Relaxed structures: Mo3Cr13

In Mo3Cr13, one Cr atom in 26 (site 3 of 7) was replaced by V or Fe. All runs used one cell of 32 atoms, in which the atoms and the lattice relaxed.

Mo3Cr13 (Amm2), relaxed in r2SCAN (doubtful: the cells may differ in a second way, such as a distortion that only some of them made, so their differences needn't come from the stated change):
{"group": "Amm2", "cell": {"a": 5.807, "b": 8.193, "c": 8.219}, "sites": [["Cr", "2a", 0, 0, 0.488], ["Cr", "2b", 0.5, 0, 0.488], ["Cr", "2b", 0.5, 0, 0.9999], ["Cr", "4c", 0.2534, 0, 0.2467], ["Cr", "4d", 0, 0.245, 0.2456], ["Cr", "4e", 0.5, 0.2439, 0.2442], ["Cr", "8f", 0.2532, 0.2474, 0.4928], ["Mo", "2a", 0, 0, 0.0011], ["Mo", "4c", 0.2524, 0, 0.74]]}

Mo3Cr13 (Amm2), relaxed in PBEsol (doubtful: the cells may differ in a second way, such as a distortion that only some of them made, so their differences needn't come from the stated change):
{"group": "Amm2", "cell": {"a": 5.774, "b": 8.146, "c": 8.174}, "sites": [["Cr", "2a", 0, 0, 0.4879], ["Cr", "2b", 0.5, 0, 0.4877], ["Cr", "2b", 0.5, 0, 0.9998], ["Cr", "4c", 0.2534, 0, 0.2469], ["Cr", "4d", 0, 0.245, 0.2455], ["Cr", "4e", 0.5, 0.2438, 0.244], ["Cr", "8f", 0.2532, 0.2475, 0.4929], ["Mo", "2a", 0, 0, 0.0009], ["Mo", "4c", 0.2523, 0, 0.7402]]}

Mo3Cr13 (Amm2), relaxed in r2SCAN+rVV10 (doubtful: the cells may differ in a second way, such as a distortion that only some of them made, so their differences needn't come from the stated change):
{"group": "Amm2", "cell": {"a": 5.794, "b": 8.174, "c": 8.2}, "sites": [["Cr", "2a", 0, 0, 0.488], ["Cr", "2b", 0.5, 0, 0.4879], ["Cr", "2b", 0.5, 0, 0.9999], ["Cr", "4c", 0.2534, 0, 0.2467], ["Cr", "4d", 0, 0.245, 0.2455], ["Cr", "4e", 0.5, 0.2438, 0.2442], ["Cr", "8f", 0.2532, 0.2474, 0.4928], ["Mo", "2a", 0, 0, 0.0011], ["Mo", "4c", 0.2524, 0, 0.7401]]}

V substituting for Cr (site 3 of 7) in Mo3Cr13 (Amm2), 1 in 26, relaxed in r2SCAN (doubtful: the cells may differ in a second way, such as a distortion that only some of them made, so their differences needn't come from the stated change):
{"group": "Imm2", "cell": {"a": 8.202, "b": 11.628, "c": 8.23}, "sites": [["Cr", "2a", 0, 0, 0.0004], ["Cr", "2a", 0, 0, 0.5125], ["Cr", "2b", 0, 0.5, 0.0002], ["Cr", "4c", 0.2437, 0, 0.7557], ["Cr", "4c", 0.2446, 0.5, 0.757], ["Cr", "4d", 0, 0.1231, 0.7526], ["Cr", "4d", 0, 0.2494, 0.512], ["Cr", "4d", 0, 0.3758, 0.7546], ["Cr", "8e", 0.2449, 0.2501, 0.7547], ["Cr", "8e", 0.247, 0.1232, 0.5069], ["Cr", "8e", 0.2491, 0.3757, 0.5067], ["Mo", "4d", 0, 0.1236, 0.2601], ["Mo", "4d", 0, 0.25, 0.9993], ["Mo", "4d", 0, 0.3755, 0.2581], ["V", "2b", 0, 0.5, 0.5125]]}

V substituting for Cr (site 3 of 7) in Mo3Cr13 (Amm2), 1 in 26, relaxed in PBEsol (doubtful: the cells may differ in a second way, such as a distortion that only some of them made, so their differences needn't come from the stated change):
{"group": "Imm2", "cell": {"a": 8.155, "b": 11.562, "c": 8.185}, "sites": [["Cr", "2a", 0, 0, 0.0004], ["Cr", "2a", 0, 0, 0.5126], ["Cr", "2b", 0, 0.5, 0.0003], ["Cr", "4c", 0.2437, 0, 0.7557], ["Cr", "4c", 0.2446, 0.5, 0.7571], ["Cr", "4d", 0, 0.1231, 0.7526], ["Cr", "4d", 0, 0.2494, 0.5121], ["Cr", "4d", 0, 0.376, 0.7543], ["Cr", "8e", 0.245, 0.2501, 0.7548], ["Cr", "8e", 0.247, 0.1232, 0.5069], ["Cr", "8e", 0.2489, 0.3758, 0.5066], ["Mo", "4d", 0, 0.1236, 0.2601], ["Mo", "4d", 0, 0.25, 0.9994], ["Mo", "4d", 0, 0.3756, 0.2582], ["V", "2b", 0, 0.5, 0.5124]]}

V substituting for Cr (site 3 of 7) in Mo3Cr13 (Amm2), 1 in 26, relaxed in r2SCAN+rVV10 (doubtful: the cells may differ in a second way, such as a distortion that only some of them made, so their differences needn't come from the stated change):
{"group": "Imm2", "cell": {"a": 8.183, "b": 11.601, "c": 8.211}, "sites": [["Cr", "2a", 0, 0, 0.0003], ["Cr", "2a", 0, 0, 0.5125], ["Cr", "2b", 0, 0.5, 0.0002], ["Cr", "4c", 0.2437, 0, 0.7557], ["Cr", "4c", 0.2445, 0.5, 0.757], ["Cr", "4d", 0, 0.1231, 0.7526], ["Cr", "4d", 0, 0.2495, 0.5121], ["Cr", "4d", 0, 0.3758, 0.7546], ["Cr", "8e", 0.2449, 0.2501, 0.7547], ["Cr", "8e", 0.247, 0.1232, 0.5069], ["Cr", "8e", 0.2491, 0.3757, 0.5067], ["Mo", "4d", 0, 0.1236, 0.2602], ["Mo", "4d", 0, 0.25, 0.9993], ["Mo", "4d", 0, 0.3755, 0.2581], ["V", "2b", 0, 0.5, 0.5125]]}

Fe substituting for Cr (site 3 of 7) in Mo3Cr13 (Amm2), 1 in 26, spin-polarized, relaxed in r2SCAN (doubtful):
{"group": "Imm2", "cell": {"a": 8.47, "b": 12.01, "c": 8.481}, "sites": [["Cr", "2a", 0, 0, 0.0044], ["Cr", "2a", 0, 0, 0.5085], ["Cr", "2b", 0, 0.5, 0.0035], ["Cr", "4c", 0.2487, 0, 0.7555], ["Cr", "4c", 0.2497, 0.5, 0.7568], ["Cr", "4d", 0, 0.1244, 0.7549], ["Cr", "4d", 0, 0.2497, 0.5068], ["Cr", "4d", 0, 0.3757, 0.7548], ["Cr", "8e", 0.2483, 0.3759, 0.5061], ["Cr", "8e", 0.2486, 0.2501, 0.7555], ["Cr", "8e", 0.2494, 0.1247, 0.5063], ["Fe", "2b", 0, 0.5, 0.5115], ["Mo", "4d", 0, 0.125, 0.2566], ["Mo", "4d", 0, 0.2498, 0.0048], ["Mo", "4d", 0, 0.3763, 0.2585]]}

Fe substituting for Cr (site 3 of 7) in Mo3Cr13 (Amm2), 1 in 26, spin-polarized, relaxed in PBEsol (doubtful: the cells may differ in a second way, such as a distortion that only some of them made, so their differences needn't come from the stated change):
{"group": "Imm2", "cell": {"a": 8.145, "b": 11.542, "c": 8.174}, "sites": [["Cr", "2a", 0, 0, 0.5116], ["Cr", "2a", 0, 0, 0.9996], ["Cr", "2b", 0, 0.5, 0.9998], ["Cr", "4c", 0.2422, 0.5, 0.7534], ["Cr", "4c", 0.2441, 0, 0.756], ["Cr", "4d", 0, 0.1233, 0.753], ["Cr", "4d", 0, 0.2513, 0.5118], ["Cr", "4d", 0, 0.3752, 0.7552], ["Cr", "8e", 0.2449, 0.2499, 0.7541], ["Cr", "8e", 0.2475, 0.1234, 0.5073], ["Cr", "8e", 0.2488, 0.376, 0.5066], ["Fe", "2b", 0, 0.5, 0.5168], ["Mo", "4d", 0, 0.124, 0.2598], ["Mo", "4d", 0, 0.2499, 0.9993], ["Mo", "4d", 0, 0.3766, 0.2606]]}

Fe substituting for Cr (site 3 of 7) in Mo3Cr13 (Amm2), 1 in 26, spin-polarized, relaxed in r2SCAN+rVV10 (doubtful):
{"group": "Imm2", "cell": {"a": 8.429, "b": 11.951, "c": 8.441}, "sites": [["Cr", "2a", 0, 0, 0.0041], ["Cr", "2a", 0, 0, 0.5088], ["Cr", "2b", 0, 0.5, 0.0032], ["Cr", "4c", 0.2483, 0, 0.7556], ["Cr", "4c", 0.2492, 0.5, 0.7567], ["Cr", "4d", 0, 0.1243, 0.7548], ["Cr", "4d", 0, 0.2498, 0.5072], ["Cr", "4d", 0, 0.3756, 0.7548], ["Cr", "8e", 0.2483, 0.3759, 0.5061], ["Cr", "8e", 0.2484, 0.2501, 0.7554], ["Cr", "8e", 0.2493, 0.1246, 0.5064], ["Fe", "2b", 0, 0.5, 0.512], ["Mo", "4d", 0, 0.1249, 0.2569], ["Mo", "4d", 0, 0.2498, 0.0044], ["Mo", "4d", 0, 0.3763, 0.2587]]}
